Crystal record: La3Cu4Al4 (I-43m)

La3Cu4Al4 was built from La3Cu4Ga4 (I-43m) by replacing Ga by Sn, then replacing Sn by Al.

Method
VASP relaxed the cell in PBEsol, with PBE PAW potentials (Al, Cu, La), a 500 eV cutoff, Gaussian smearing of 0.1 eV. A copy was also relaxed with the machine-learned potential SevenNet-l3i5 and r2SCAN (VASP).

Computing times, on virtual CPUs of a shared Intel Xeon server
Method | k-points | One run
PBEsol (VASP) | 6×6×6 | 5.5 min on 1 CPU
r2SCAN (VASP) | 6×6×6 | 3.8 min on 16 CPUs
SevenNet-l3i5 | n/a | under 1 s on 1 CPU
One run is the wall time to compute the 11-atom cell from scratch, at fixed geometry with those k-points, plus any analysis of its bands, orbitals and charges, which differs between methods.

Optical values are for the mean permittivity over polarisations, from direct transitions, broadened by 0.1 eV or more, and lack excitons, local fields and phonons. They have a k-mesh of their own (8×8×8), which can leave them a few per cent off. Free electrons have Gaussian fillings of 0.2 eV here, and an assumed damping of 0.1 eV. In tests on known metals, the reflectance of orange or red light was typically 5 points off, but up to 30 in coloured ones such as copper and gold. In tests on known crystals, the index and extinction at 193 nm were typically 0.1 off, and at times 0.6. The density of states is a broadened average over interpolated bands, and can be 20% or more from the value at the Fermi level itself.

Structure
The crystal is cubic (I-43m). Its primitive cell in fractional coordinates:
a, b, c = 6.574, 6.574, 6.574 Å; α, β, γ = 109.47°, 109.47°, 109.47°
Cu 0.2427 0 0
Cu 0 0.2427 0
Cu 0.7573 0.7573 0.7573
Cu 0 0 0.2427
Al 0.6031 0 0
Al 0 0.6031 0
Al 0.3969 0.3969 0.3969
Al 0 0 0.6031
La 0.5 0.5 0
La 0.5 0 0.5
La 0 0.5 0.5

Properties
Formation energy (eV/atom): PBEsol gives −0.313, SevenNet-l3i5 gives −0.350
Volume per atom (Å³): PBEsol gives 19.88, SevenNet-l3i5 gives 20.62, r2SCAN gives 20.40
Reflectance at 589 nm (%): PBEsol gives 63.1, r2SCAN gives 59.4
Refractive index at 589 nm: PBEsol gives 3.18, r2SCAN gives 3.41
Extinction coefficient at 193 nm: PBEsol gives 1.83, r2SCAN gives 1.95
Bulk modulus (GPa): SevenNet-l3i5 gives 71
Density of states within 0.4 eV of E_F (states/eV per atom): PBEsol gives 0.48, r2SCAN gives 0.42

It has no band gap in PBEsol, and the states at the Fermi level are mainly La d and Cu d. PBEsol+D3 in the program GPAW has no result, as it didn't converge within the allowed steps.

Stability
At 0 K, SevenNet-l3i5 finds no imaginary vibration at the zone centre.